Crystal record: In2AlGaSSe3 (P3m1)

This crystal was modelled from In2Ga2SSe3 (P3m1; itself made from InSe by substitution) by making a 1 + 1 superlattice of Ga and Al (0001) planes.

GPAW relaxed the cell in PBE+D3(BJ), with GPAW's PBE PAW data sets, plane waves to 550 eV, Gaussian smearing of 0.02 eV, D3(BJ) dispersion. That geometry also served for the hybrid HSE06@PBE (GPAW). A copy was also relaxed with the machine-learned potential PET-OMat-S+D3(BJ).

Computing times, on virtual CPUs of a shared server
Method | k-points | One run
PBE+D3(BJ) (GPAW) | 8×8×2 | 1.9 min on 2 CPUs
r2SCAN+D3(BJ) (VASP) | 8×8×2 | not given
HSE06@PBE (GPAW) | 5×5×1 | 64 s on 2 CPUs
PET-OMat-S+D3(BJ) | n/a | under 1 s on 1 CPU
One run is the wall time to compute the 8-atom cell from scratch, at fixed geometry with those k-points, plus any analysis of its bands, orbitals and charges, which differs between methods.

The formation energy's elemental references include the S8 molecule.

data_In2AlGaSSe3
_symmetry_space_group_name_H-M 'P3m1'
_symmetry_Int_Tables_number 156
_cell_length_a 3.833
_cell_length_b 3.833
_cell_length_c 16.323
_cell_angle_alpha 90
_cell_angle_beta 90
_cell_angle_gamma 120
loop_
_atom_site_label
_atom_site_fract_x
_atom_site_fract_y
_atom_site_fract_z
S1 0.6667 0.3333 0.1007
Al1 0.6667 0.3333 0.6668
Ga1 0.3333 0.6667 0.1612
Se1 0.6667 0.3333 0.4072
Se2 0.3333 0.6667 0.915
Se3 0.3333 0.6667 0.5982
In1 0.3333 0.6667 0.3216
In2 0.6667 0.3333 0.8293

Band gap (eV): PBE+D3(BJ) gives 0.66, HSE06@PBE gives 1.35
Formation energy (eV/atom): PBE+D3(BJ) gives −0.549, PET-OMat-S+D3(BJ) gives −0.542
Volume per atom (Å³): PBE+D3(BJ) gives 25.96, PET-OMat-S+D3(BJ) gives 26.00
Bulk modulus (GPa): PET-OMat-S+D3(BJ) gives 32

In PBE+D3(BJ) the gap is direct; the valence edge is mainly Se p and S p.

At 0 K, PET-OMat-S+D3(BJ) finds no imaginary vibration in a supercell of 32 atoms.